Crystal record: Ca2ScAg4Ge3 (P-4m2)

This crystal was built from Ca2ScPd4Ge3 (P-4m2) by replacing Pd by Ag.

r2SCAN: meta-GGA DFT (our DFT code), gave the structure
HSE06: hybrid DFT (our DFT code), relaxed for itself
PBEsol: plane-wave DFT (our DFT code), relaxed for itself
MACE-MPA-0: machine-learned potential, relaxed for itself

Computing times, on virtual CPUs of a shared AMD EPYC server
Method | k-points | One run
r2SCAN (our DFT code) | 8×8×3 | 72 s on 1 CPU
PBEsol (our DFT code) | 8×8×3 | 55 s on 1 CPU
SCAN (VASP) | 8×8×3 | not given
SCAN+rVV10 (VASP) | 8×8×3 | not given
HSE06 (our DFT code) | 8×8×3 | 70 s on 8 CPUs
MACE-MPA-0 | n/a | under 1 s on 1 CPU
One run is the wall time to compute the 10-atom cell from scratch, at fixed geometry with those k-points, plus any analysis of its bands, orbitals and charges, which differs between methods.

HSE06 tends to make a metal's bands too wide and its moments too large, so a GGA is often nearer to measurement. The density of states is a broadened average over interpolated bands, and can be 20% or more from the value at the Fermi level itself.

Property | r2SCAN | HSE06 | PBEsol | MACE-MPA-0
Formation energy (eV/atom) | −0.347 | −0.317 | −0.370 | −0.328
Volume per atom (Å³) | 21.12 | 21.42 | 20.54 | 21.80
Bulk modulus (GPa) | 71 | 66 | 73 | 57
Density of states at E_F (states/eV per atom) | 0.40 | 0.35 | 0.42 | n/a
Shear modulus (GPa) | 26 | 24 | 27 | 22
Debye temperature from elasticity (K) | 248 | 241 | 252 | 228
Highest phonon at Γ (cm⁻¹) | n/a | 215 | 225 | 195

It has no band gap in r2SCAN. It has none in HSE06 either.

At 0 K, PBEsol finds no imaginary vibration at the zone centre.

The crystal is tetragonal (P-4m2). Its primitive cell in extended XYZ format, in Å:
10
Lattice="4.1811 0 0 0 4.1811 0 0 0 12.0792" pbc="T T T"
Ca 0 2.091 3.339
Ca 2.091 0 8.74
Sc 0 0 0
Ge 2.091 2.091 0
Ge 0 2.091 7.68
Ge 2.091 0 4.399
Ag 2.091 2.091 6.04
Ag 0 0 6.04
Ag 0 2.091 10.217
Ag 2.091 0 1.862